Computed properties of In3Ga3As5Sb (Pm)

The starting structure is that of InGaAs2 (P-4m2), with 1/6 of the As replaced by Sb in one ordered arrangement.

Method
VASP relaxed the cell in PBE, with PBE PAW potentials (Ga_d, As, In_d, Sb), a 450 eV cutoff, Gaussian smearing of 0.02 eV. A copy was also relaxed with the machine-learned potential SevenNet-0.

Computing times, on virtual CPUs of a shared server
Method | k-points | One run
PBE (VASP) | 3×6×3 | not given
r2SCAN (GPAW) | 3×6×3 | 15 min on 6 CPUs
SevenNet-0 | n/a | under 1 s on 1 CPU
One run is the wall time to compute the 12-atom cell from scratch, at fixed geometry with those k-points, plus any analysis of its bands, orbitals and charges, which differs between methods.

Structure
data_In3Ga3As5Sb
_symmetry_space_group_name_H-M 'Pm'
_symmetry_Int_Tables_number 6
_cell_length_a 7.426
_cell_length_b 4.276
_cell_length_c 10.464
_cell_angle_alpha 90
_cell_angle_beta 90.41
_cell_angle_gamma 90
loop_
_atom_site_label
_atom_site_fract_x
_atom_site_fract_y
_atom_site_fract_z
Ga1 0.154 0.5 0.1754
Ga2 0.5011 0.5 0.4966
Ga3 0.8345 0.5 0.8338
As1 0.6553 0 0.4231
As2 0.8457 0.5 0.0776
As3 0.9853 0 0.7569
As4 0.1754 0.5 0.4162
As5 0.5161 0.5 0.738
In1 0.6796 0 0.1702
In2 0.997 0 0.5033
In3 0.3344 0 0.8202
Sb1 0.3216 0 0.0886

Properties
Method | Formation energy (eV/atom) | Volume per atom (Å³) | Bulk modulus (GPa) | Highest TO phonon at Γ (cm⁻¹)
PBE | −0.234 | 27.69 | 51 | 225
SevenNet-0 | −0.242 | 27.69 | 45 | 212

It has no band gap in PBE. The tight-binding model GFN1-xTB has no result, as it failed a test of convergence.

Stability
At 0 K, PBE finds no imaginary vibration at the zone centre.